Monoclinic ZrMoSe4 from first principles

ZrMoSe4 was modelled from ZrTiSe4 (C2/m) by replacing Ti by Mo.

Method
r2SCAN+rVV10: meta-GGA DFT (our DFT code), gave the structure
HSE06: hybrid DFT (our DFT code), at the r2SCAN+rVV10 geometry
rVV10: plane-wave DFT (our DFT code), relaxed for itself

Computing times, on virtual CPUs of a shared AMD EPYC server
Method | k-points | One run
r2SCAN+rVV10 (our DFT code) | 11×7×11 | 2.6 min on 2 CPUs
rVV10 (our DFT code) | 11×7×11 | 91 s on 2 CPUs
r2SCAN+SOC (VASP) | 11×7×11 | not given
r2SCAN (our DFT code) | 11×7×11 | 2.3 min on 2 CPUs
HSE06 (our DFT code) | 10×7×10 | 91 s on 16 CPUs
HISS (our DFT code) | 6×4×6 | 63 s on 6 CPUs
PBEsol+DMFT (w2dynamics) | 10×6×10 | not given
One run is the wall time to compute the 6-atom cell from scratch, at fixed geometry with those k-points, plus any analysis of its bands, orbitals and charges, which differs between methods. DMFT's k-points and times are for primitive cells, which can have fewer atoms, and one run covers its bands and all the iterations of its loop.

A machine-learned potential finds that this structure, once disturbed, distorts and gains at least 34 meV per atom. r2SCAN+rVV10 tends to overstate a metal's moments. HSE06 tends to make a metal's bands too wide and its moments too large, so a GGA is often nearer to measurement. The density of states is a broadened average over interpolated bands, and can be 20% or more from the value at the Fermi level itself. Bulk ZrMoSe4 was computed with parallel spins. At its relaxed geometry under rVV10, one antiparallel start ends within 15 meV per magnetic atom, so the true order is left open. That test may not hold for r2SCAN+rVV10, which finds much larger moments.

Structure
Monoclinic, C2/m (No. 12), with a = 13.712 Å, b = 3.725 Å, c = 6.226 Å, β = 116.8°
Mo 2d (0, 1/2, 1/2)
Se 4i (0.1265, 0, 0.473), 4i (0.3696, 0, 0.042)
Zr 2a (0, 0, 0)

Stability
At 0 K, r2SCAN+rVV10 finds no imaginary vibration at the zone centre.

Properties
Property | r2SCAN+rVV10 | HSE06 | rVV10
Formation energy (eV/atom) | −0.977 | n/a | −0.771
Spin moment per atom (μB) | 0.33 | 0.33 | 0.12
Volume per atom (Å³) | 23.65 | n/a | 23.37
Bulk modulus (GPa) | n/a | n/a | 36
Density of states at E_F (states/eV per atom) | 0.29 | 0.15 | 0.64

It has no band gap in r2SCAN+rVV10, and the states at the Fermi level are mainly Se p and Mo d. It has none in HSE06 either. Local-orbital LDA in the program SIESTA disagrees on the density of states at E_F, giving 0.83 states/eV per atom. r2SCAN-L in the program VASP has no result, as it failed a test of convergence. Dynamical mean-field theory (PBEsol+DMFT in w2dynamics; U = 3.2 eV and J = 0.53 eV on Mo d; a static U of 3 eV on Se p) describes the paramagnet at 600 K. Such results depend on U and J, and some true Mott insulators stay metals. The paramagnet is a metal whose quasiparticles are damped, so its mass enhancement is rough. It has a mass enhancement of 2.2 and unscreened d moments of up to 1.3 μB.